Relaxed structures: B3N2As

In B3N2As, every B atom was replaced by Al or Ga. Each began in the structure of B3N2As, and the atoms and the lattice relaxed within its symmetry.

Al3N2As (R32), unstable to distortion according to a learned potential, relaxed in rVV10:
{"group": "R32", "cell": {"a": 5.5, "c": 28.107}, "sites": [["Al", "9d", 0, 0.6761, 0], ["Al", "9e", 0, 0.667, 0.5], ["As", "6c", 0, 0, 0.3887], ["N", "3a", 0, 0, 0], ["N", "9e", 0, 0.3341, 0.5]]}

Ga3N2As (R32), relaxed in r2SCAN+rVV10:
{"group": "R32", "cell": {"a": 5.573, "c": 27.343}, "sites": [["As", "6c", 0, 0, 0.3872], ["Ga", "9d", 0, 0.672, 0], ["Ga", "9e", 0, 0.6675, 0.5], ["N", "3a", 0, 0, 0], ["N", "9e", 0, 0.3347, 0.5]]}

Ga3N2As (R32), relaxed in rVV10:
{"group": "R32", "cell": {"a": 5.665, "c": 27.429}, "sites": [["As", "6c", 0, 0, 0.3887], ["Ga", "9d", 0, 0.6714, 0], ["Ga", "9e", 0, 0.6672, 0.5], ["N", "3a", 0, 0, 0], ["N", "9e", 0, 0.3346, 0.5]]}
